Relaxed structures: Pt2IrNiSi4

A uniaxial stress strained Pt2IrNiSi4 along [001]. Positive strain is tensile. Indices refer to the conventional cell of the ordered crystal (Pm). The atoms and the rest of the lattice relaxed, so that the only stress is the imposed one.

Pt2IrNiSi4 (Pm), -1.5% uniaxial strain along [001], relaxed in PBE (VASP):
{"group": "Pm", "cell": {"a": 5.463, "b": 3.551, "c": 5.91, "beta": 90.11}, "sites": [["Ir", "1b", 0.499, 0.5, 0.6927], ["Ni", "1a", 0.9997, 0, 0.2013], ["Pt", "1a", 0.5022, 0, 0.3002], ["Pt", "1b", 0.9957, 0.5, 0.8166], ["Si", "1a", 0.1785, 0, 0.5771], ["Si", "1a", 0.6765, 0, 0.9192], ["Si", "1b", 0.3212, 0.5, 0.0811], ["Si", "1b", 0.8272, 0.5, 0.4119]]}

Pt2IrNiSi4 (Pm), +1.5% uniaxial strain along [001], relaxed in PBE (VASP):
{"group": "Pm", "cell": {"a": 5.446, "b": 3.492, "c": 6.09, "beta": 90.06}, "sites": [["Ir", "1b", 0.4998, 0.5, 0.694], ["Ni", "1a", 0.9997, 0, 0.2027], ["Pt", "1a", 0.5016, 0, 0.2978], ["Pt", "1b", 0.9967, 0.5, 0.8147], ["Si", "1a", 0.1809, 0, 0.5727], ["Si", "1a", 0.6776, 0, 0.9236], ["Si", "1b", 0.3177, 0.5, 0.0773], ["Si", "1b", 0.8259, 0.5, 0.417]]}

Pt2IrNiSi4 (Pm), +3% uniaxial strain along [001], relaxed in PBE (VASP):
{"group": "Pm", "cell": {"a": 5.437, "b": 3.465, "c": 6.18, "beta": 90.03}, "sites": [["Ir", "1b", 0.5002, 0.5, 0.6948], ["Ni", "1a", 0.9996, 0, 0.2035], ["Pt", "1a", 0.5013, 0, 0.2965], ["Pt", "1b", 0.9973, 0.5, 0.8138], ["Si", "1a", 0.1822, 0, 0.5708], ["Si", "1a", 0.6783, 0, 0.9255], ["Si", "1b", 0.3158, 0.5, 0.0759], ["Si", "1b", 0.8253, 0.5, 0.4192]]}

Pt2IrNiSi4 (Pm), +3% uniaxial strain along [001], other dimensions held, relaxed in PBE (VASP):
{"group": "Pm", "cell": {"a": 5.455, "b": 3.52, "c": 6.18, "beta": 90.09}, "sites": [["Ir", "1b", 0.5014, 0.5, 0.6952], ["Ni", "1a", 0.9978, 0, 0.2049], ["Pt", "1a", 0.4997, 0, 0.2959], ["Pt", "1b", 0.9985, 0.5, 0.8128], ["Si", "1a", 0.1834, 0, 0.5731], ["Si", "1a", 0.679, 0, 0.9233], ["Si", "1b", 0.3166, 0.5, 0.0768], ["Si", "1b", 0.8236, 0.5, 0.418]]}
